BaCa2PbO (P4/mmm)

This crystal was built from Sr3PbO (Pm-3m) by replacing Sr by Ba, then replacing 66.7% of the Ba by Ca in an ordered pattern.

Method
The geometry is from PBEsol (VASP, 520 eV cutoff) under symmetry constraints. Values from the machine-learned potential SevenNet-l3i5 follow a separate relaxation.

Computing times, on virtual CPUs of a shared server
Method | k-points | One run
PBEsol (VASP) | 7×7×7 | 96 s on 1 CPU
SCAN (VASP) | 7×7×7 | 3.2 min on 2 CPUs
SevenNet-l3i5 | n/a | under 1 s on 1 CPU
One run is the wall time to compute the 5-atom cell from scratch, at fixed geometry with those k-points, plus any analysis of its bands, orbitals and charges, which differs between methods.

Properties
Method | Formation energy (eV/atom) | Volume per atom (Å³) | Bulk modulus (GPa) | Shear modulus (GPa)
PBEsol | −1.471 | 26.04 | 48 | 33
SevenNet-l3i5 | −1.406 | 27.38 | 34 | 18

It has no band gap in PBEsol.

Stability
At 0 K, PBEsol finds no imaginary vibration at the zone centre, though SevenNet-l3i5 finds a vibration that is very soft or unstable.

Structure
The crystal is tetragonal (P4/mmm). Its primitive cell in extended XYZ format, in Å:
5
Lattice="4.9565 0 0 0 5.3002 0 0 0 4.9565" pbc="T T T"
O 2.478 2.65 2.478
Ba 2.478 0 2.478
Ca 0 2.65 2.478
Ca 2.478 2.65 0
Pb 0 0 0